Relaxed structures: HgZnS2

One point defect at a time was put into HgZnS2: Zn vacancy (site 2 of 3); Zn vacancy (site 3 of 3). The perfect cell has 36 atoms. Its lattice was held, and the atoms relaxed.

A neutral Zn vacancy (site 2 of 3) in HgZnS2 (P3m1), 36-atom cell, spin-polarized, relaxed in PBE (VASP):
{"group": "P31m", "cell": {"a": 6.968, "c": 20.082}, "sites": [["Hg", "1a", 0, 0, 0.1894], ["Hg", "1a", 0, 0, 0.8225], ["Hg", "2b", "1/3", "2/3", 0.1841], ["Hg", "2b", "1/3", "2/3", 0.8208], ["Hg", "3c", 0, 0.6662, 0.0037], ["S", "1a", 0, 0, 0.3144], ["S", "1a", 0, 0, 0.6178], ["S", "1a", 0, 0, 0.9492], ["S", "2b", "1/3", "2/3", 0.3098], ["S", "2b", "1/3", "2/3", 0.6182], ["S", "2b", "1/3", "2/3", 0.9486], ["S", "3c", 0, 0.6429, 0.4643], ["S", "3c", 0, 0.6679, 0.7692], ["S", "3c", 0, 0.6698, 0.1295], ["Zn", "2b", "1/3", "2/3", 0.499], ["Zn", "3c", 0, 0.6622, 0.3501], ["Zn", "3c", 0, 0.6723, 0.6485]]}

A neutral Zn vacancy (site 3 of 3) in HgZnS2 (P3m1), 36-atom cell, spin-polarized, relaxed in PBE (VASP):
{"group": "P31m", "cell": {"a": 6.968, "c": 20.082}, "sites": [["Hg", "1a", 0, 0, 0.004], ["Hg", "2b", "1/3", "2/3", 0.001], ["Hg", "3c", 0, 0.3153, 0.8183], ["Hg", "3c", 0, 0.3348, 0.1847], ["S", "1a", 0, 0, 0.1299], ["S", "1a", 0, 0, 0.4672], ["S", "1a", 0, 0, 0.7591], ["S", "2b", "1/3", "2/3", 0.1284], ["S", "2b", "1/3", "2/3", 0.4641], ["S", "2b", "1/3", "2/3", 0.7722], ["S", "3c", 0, 0.3311, 0.948], ["S", "3c", 0, 0.3326, 0.3112], ["S", "3c", 0, 0.3546, 0.6191], ["Zn", "1a", 0, 0, 0.3506], ["Zn", "2b", "1/3", "2/3", 0.3479], ["Zn", "2b", "1/3", "2/3", 0.6516], ["Zn", "3c", 0, 0.3367, 0.5042]]}
